Computed properties of CdHg3Mg4S2Se6 (Cm)

This crystal was built from Cd2Zn2SSe3 (P3m1; itself made from CdSe by substitution) by replacing Zn by Mg, then replacing 75% of the Cd by Hg in an ordered pattern.

We optimised the atoms and lattice with plane-wave HSE06 in VASP, keeping the symmetry. For comparison we relaxed it with r2SCAN (VASP).

Computing times, on virtual CPUs of a shared Intel Xeon server
Method | k-points | One run
HSE06 (VASP) | 3×3×3 | 12 min on 16 CPUs
r2SCAN (VASP) | 6×6×6 | 3.9 min on 16 CPUs
One run is the wall time to compute the 16-atom cell from scratch, at fixed geometry with those k-points, plus any analysis of its bands, orbitals and charges, which differs between methods. Semilocal runs correct the energies, forces and stresses of HSE06 (VASP) for a coarse k-mesh, and a single run's time leaves them out.

Spin-orbit coupling is left out of the properties listed below, though the crystal holds Hg. The formation energy's elemental references include the S8 molecule. The HSE06 k-mesh is coarse, which can put its gap about 0.1 eV off.

Property | HSE06 | r2SCAN
Band gap (eV) | 1.19 | 0.70
Formation energy (eV/atom) | −0.911 | −0.922
Volume per atom (Å³) | 26.94 | 26.93

In HSE06 the gap is direct in this ordered cell; the valence edge is mainly Se p; the conduction edge is mainly Hg s and Se s. PBEsol in the program VASP disagrees on the band gap, giving 0.28 eV.

At 0 K, the machine-learned potential PET-OMAD-S finds no imaginary vibration in a supercell of 32 atoms. Its HSE06 energy of mixing from Cd2Mg2SSe3 and Hg2Mg2SSe3 in the P3m1 structure is −3 meV/atom.

The crystal is monoclinic (Cm). Its primitive cell in extended XYZ format, in Å:
16
Lattice="-2.1263 3.6829 0 -6.3782 -3.6825 -0.0005 4.2531 0.0002 13.7647" pbc="T T T"
S 0.011 0.006 12.797
S -4.259 -0.004 12.799
Mg -4.251 -2.455 6.958
Mg -2.126 1.228 6.956
Mg -0.002 -0.001 10.345
Mg -4.249 0.002 10.347
Se 0.001 0 6.167
Se -4.252 0 6.167
Se -4.255 -2.457 2.514
Se -2.126 1.228 2.501
Se 2.127 1.228 9.536
Se -2.125 1.228 9.53
Hg -0.008 -0.005 3.5
Hg -4.25 0.002 3.497
Hg -2.125 1.228 13.602
Cd 2.133 1.231 13.591